Computed properties of CaSnTa2O7 (Imma)

This crystal was derived from Cd2Ta2O7 (Fd-3m) by replacing Cd by Ca, then replacing 50% of the Ca by Sn in an ordered pattern.

Method
VASP relaxed the cell in PBEsol, with PBE PAW potentials (O, Ca_sv, Sn_d, Ta_pv), a 520 eV cutoff, Gaussian smearing of 0.02 eV. That geometry also served for the hybrid PBE0 (VASP). A copy was also relaxed with the machine-learned potential SevenNet-0.

Computing times, on virtual CPUs of a shared server
Method | k-points | One run
PBEsol (VASP) | 4×4×4 | 4 min on 2 CPUs
SCAN (VASP) | 4×4×4 | 5 min on 6 CPUs
PBE0 (VASP) | 2×2×2 | 8 min on 8 CPUs
SevenNet-0 | n/a | under 1 s on 1 CPU
One run is the wall time to compute the 22-atom cell from scratch, at fixed geometry with those k-points, plus any analysis of its bands, orbitals and charges, which differs between methods.

A machine-learned potential finds that this structure, once disturbed, distorts and gains at least 15 meV per atom.

Structure
The crystal is orthorhombic, Imma (No. 74), with a = 7.399 Å, b = 7.467 Å, c = 10.518 Å. Its sites are O 4e (0, 1/4, 0.5642), 4e (0, 1/4, 0.1835), 16j (0.308, 0.061, 0.1241), 4e (0, 3/4, 0.1187); Ca 4a (0, 0, 0); Sn 4d (1/4, 1/4, 3/4); Ta 4b (0, 0, 1/2), 4c (1/4, 1/4, 1/4).

Stability
At 0 K, SevenNet-0 finds it unstable, with imaginary vibration at the zone centre (down to 185i cm⁻¹).

Properties
Property | Method and value
Band gap (eV) | PBEsol gives 1.01, PBE0 gives 2.53
Formation energy (eV/atom) | PBEsol gives −2.721, SevenNet-0 gives −2.670
Volume per atom (Å³) | PBEsol gives 13.21, SevenNet-0 gives 13.67
Bulk modulus (GPa) | SevenNet-0 gives 146
Harmonic-mean electron mass (m_e) | PBEsol gives 0.795
Harmonic-mean hole mass (m_e) | PBEsol gives 0.88

In PBEsol the gap is indirect; the valence edge is mainly O p and Sn s; the conduction edge is mainly Ta d.